Relaxed structures: SrAg3Ga2

In SrAg3Ga2, one Ga atom in 12 was replaced by Sn or Pb. All runs used one cell of 36 atoms, in which the atoms and the lattice relaxed.

SrAg3Ga2 (P6/mmm), relaxed in HISS:
{"group": "P6/mmm", "cell": {"a": 5.802, "c": 4.371}, "sites": [["Ag", "3g", 0, 0.5, 0.5], ["Ga", "2c", "1/3", "2/3", 0], ["Sr", "1a", 0, 0, 0]]}

Sn substituting for Ga in SrAg3Ga2 (P6/mmm), 1 in 12, relaxed in r2SCAN:
{"group": "R32", "cell": {"a": 10.057, "c": 26.045}, "sites": [["Ag", "18f", 0.0001, 0.1663, 0.4164], ["Ag", "18f", 0.0004, 0.167, 0.2507], ["Ag", "18f", 0.0005, 0.1695, 0.087], ["Ga", "3b", 0, 0, 0.5], ["Ga", "6c", 0, 0, 0.1684], ["Ga", "6c", 0, 0, 0.3335], ["Ga", "9d", 0, 0.3312, 0], ["Ga", "9e", 0, 0.3296, 0.5], ["Sn", "3a", 0, 0, 0], ["Sr", "9d", 0, 0.6603, 0], ["Sr", "9e", 0, 0.6655, 0.5]]}

Sn substituting for Ga in SrAg3Ga2 (P6/mmm), 1 in 12, relaxed in PBEsol:
{"group": "R32", "cell": {"a": 9.969, "c": 25.704}, "sites": [["Ag", "18f", 0.0002, 0.1662, 0.9164], ["Ag", "18f", 0.0004, 0.167, 0.7507], ["Ag", "18f", 0.0005, 0.1695, 0.5869], ["Ga", "3a", 0, 0, 0], ["Ga", "6c", 0, 0, 0.1665], ["Ga", "6c", 0, 0, 0.3317], ["Ga", "9d", 0, 0.3296, 0], ["Ga", "9e", 0, 0.3311, 0.5], ["Sn", "3b", 0, 0, 0.5], ["Sr", "9d", 0, 0.6654, 0], ["Sr", "9e", 0, 0.6605, 0.5]]}

Sn substituting for Ga in SrAg3Ga2 (P6/mmm), 1 in 12, relaxed in HSE06:
{"group": "R32", "cell": {"a": 10.119, "c": 26.327}, "sites": [["Ag", "18f", 0.0001, 0.1663, 0.0835], ["Ag", "18f", 0.0002, 0.1668, 0.7506], ["Ag", "18f", 0.0005, 0.1693, 0.5867], ["Ga", "3a", 0, 0, 0], ["Ga", "6c", 0, 0, 0.1665], ["Ga", "6c", 0, 0, 0.3318], ["Ga", "9d", 0, 0.33, 0], ["Ga", "9e", 0, 0.3319, 0.5], ["Sn", "3b", 0, 0, 0.5], ["Sr", "9d", 0, 0.6656, 0], ["Sr", "9e", 0, 0.661, 0.5]]}

Sn substituting for Ga in SrAg3Ga2 (P6/mmm), 1 in 12, relaxed in HISS:
{"group": "R32", "cell": {"a": 10.091, "c": 26.334}, "sites": [["Ag", "18f", 0.0001, 0.1668, 0.2506], ["Ag", "18f", 0.0002, 0.1664, 0.5835], ["Ag", "18f", 0.0005, 0.1692, 0.0866], ["Ga", "3b", 0, 0, 0.5], ["Ga", "6c", 0, 0, 0.1682], ["Ga", "6c", 0, 0, 0.3336], ["Ga", "9d", 0, 0.332, 0], ["Ga", "9e", 0, 0.3304, 0.5], ["Sn", "3a", 0, 0, 0], ["Sr", "9d", 0, 0.6608, 0], ["Sr", "9e", 0, 0.6658, 0.5]]}

Pb substituting for Ga in SrAg3Ga2 (P6/mmm), 1 in 12, relaxed in r2SCAN:
{"group": "R32", "cell": {"a": 10.072, "c": 26.171}, "sites": [["Ag", "18f", 0.0007, 0.1715, 0.5889], ["Ag", "18f", 0.0015, 0.1664, 0.9161], ["Ag", "18f", 0.0019, 0.1676, 0.7507], ["Ga", "3a", 0, 0, 0], ["Ga", "6c", 0, 0, 0.1667], ["Ga", "6c", 0, 0, 0.3312], ["Ga", "9d", 0, 0.3258, 0], ["Ga", "9e", 0, 0.3316, 0.5], ["Pb", "3b", 0, 0, 0.5], ["Sr", "9d", 0, 0.6644, 0], ["Sr", "9e", 0, 0.6601, 0.5]]}

Pb substituting for Ga in SrAg3Ga2 (P6/mmm), 1 in 12, relaxed in PBEsol:
{"group": "R32", "cell": {"a": 9.979, "c": 25.829}, "sites": [["Ag", "18f", 0.0007, 0.1712, 0.5888], ["Ag", "18f", 0.0012, 0.1663, 0.9161], ["Ag", "18f", 0.0016, 0.1676, 0.7507], ["Ga", "3a", 0, 0, 0], ["Ga", "6c", 0, 0, 0.1667], ["Ga", "6c", 0, 0, 0.3312], ["Ga", "9d", 0, 0.326, 0], ["Ga", "9e", 0, 0.3313, 0.5], ["Pb", "3b", 0, 0, 0.5], ["Sr", "9d", 0, 0.6645, 0], ["Sr", "9e", 0, 0.66, 0.5]]}

Pb substituting for Ga in SrAg3Ga2 (P6/mmm), 1 in 12, relaxed in HSE06:
{"group": "R32", "cell": {"a": 10.139, "c": 26.432}, "sites": [["Ag", "18f", 0.0007, 0.1713, 0.0886], ["Ag", "18f", 0.0011, 0.1663, 0.4162], ["Ag", "18f", 0.0016, 0.1674, 0.2507], ["Ga", "3b", 0, 0, 0.5], ["Ga", "6c", 0, 0, 0.1687], ["Ga", "6c", 0, 0, 0.3334], ["Ga", "9d", 0, 0.3318, 0], ["Ga", "9e", 0, 0.3266, 0.5], ["Pb", "3a", 0, 0, 0], ["Sr", "9d", 0, 0.6605, 0], ["Sr", "9e", 0, 0.6646, 0.5]]}

Pb substituting for Ga in SrAg3Ga2 (P6/mmm), 1 in 12, relaxed in HISS:
{"group": "R32", "cell": {"a": 10.109, "c": 26.447}, "sites": [["Ag", "18f", 0.0007, 0.1711, 0.0884], ["Ag", "18f", 0.001, 0.1663, 0.4163], ["Ag", "18f", 0.0014, 0.1673, 0.2507], ["Ga", "3b", 0, 0, 0.5], ["Ga", "6c", 0, 0, 0.1686], ["Ga", "6c", 0, 0, 0.3335], ["Ga", "9d", 0, 0.3324, 0], ["Ga", "9e", 0, 0.327, 0.5], ["Pb", "3a", 0, 0, 0], ["Sr", "9d", 0, 0.6606, 0], ["Sr", "9e", 0, 0.6648, 0.5]]}
